Crystal record: OsRu8As6 (R-3)

This crystal was derived from Ru3P2 (P-3m1) by replacing P by As, then replacing 11.1% of the Ru by Os in an ordered pattern.

Our DFT code relaxed the cell in r2SCAN, with our DFT code's soft PAW datasets, plane waves to 500 eV, Gaussian smearing of 0.1 eV. That geometry also served for the hybrid HSE06 (our DFT code). A copy was also relaxed with PBEsol (our DFT code) and the machine-learned potential SevenNet-0.

Computing times, on virtual CPUs of a shared AMD EPYC server
Method | k-points | One run
r2SCAN (our DFT code) | 6×6×6 | 2 min on 1 CPU
r2SCAN (GPAW) | 6×6×6 | not given
PBEsol (our DFT code) | 6×6×6 | 70 s on 1 CPU
r2SCAN+SOC (our DFT code) | 6×6×6 | 68 s on 6 CPUs
HSE06 (our DFT code) | 6×6×6 | 44 s on 16 CPUs
SevenNet-0 | n/a | under 1 s on 1 CPU
One run is the wall time to compute the 15-atom cell from scratch, at fixed geometry with those k-points, plus any analysis of its bands, orbitals and charges, which differs between methods.

HSE06 tends to make a metal's bands too wide and its moments too large, so a GGA is often nearer to measurement. The density of states is a broadened average over interpolated bands, and can be 20% or more from the value at the Fermi level itself.

The crystal is trigonal (R-3). Its primitive cell in fractional coordinates:
a, b, c = 6.876, 6.876, 6.876 Å; α, β, γ = 59.91°, 59.91°, 59.91°
As 0.2583 0.5922 0.9246
As 0.5922 0.9246 0.2583
As 0.9246 0.2583 0.5922
As 0.4078 0.0754 0.7417
As 0.7417 0.4078 0.0754
As 0.0754 0.7417 0.4078
Os 0 0 0
Ru 0.3334 0.3334 0.3334
Ru 0.6666 0.6666 0.6666
Ru 0.112 0.446 0.7794
Ru 0.446 0.7794 0.112
Ru 0.7794 0.112 0.446
Ru 0.554 0.2206 0.888
Ru 0.888 0.554 0.2206
Ru 0.2206 0.888 0.554

Formation energy (eV/atom): r2SCAN gives −0.063, PBEsol gives −0.020, SevenNet-0 gives −0.051
Volume per atom (Å³): r2SCAN gives 15.29, PBEsol gives 15.01, SevenNet-0 gives 15.77
Bulk modulus (GPa): SevenNet-0 gives 180
Density of states within 0.4 eV of E_F (states/eV per atom): r2SCAN gives 0.65, HSE06 gives 0.43, PBEsol gives 0.72

It has no band gap in r2SCAN, and the states at the Fermi level are mainly Ru d. It has none in HSE06 either.

At 0 K, SevenNet-0 finds a vibration that is very soft or unstable.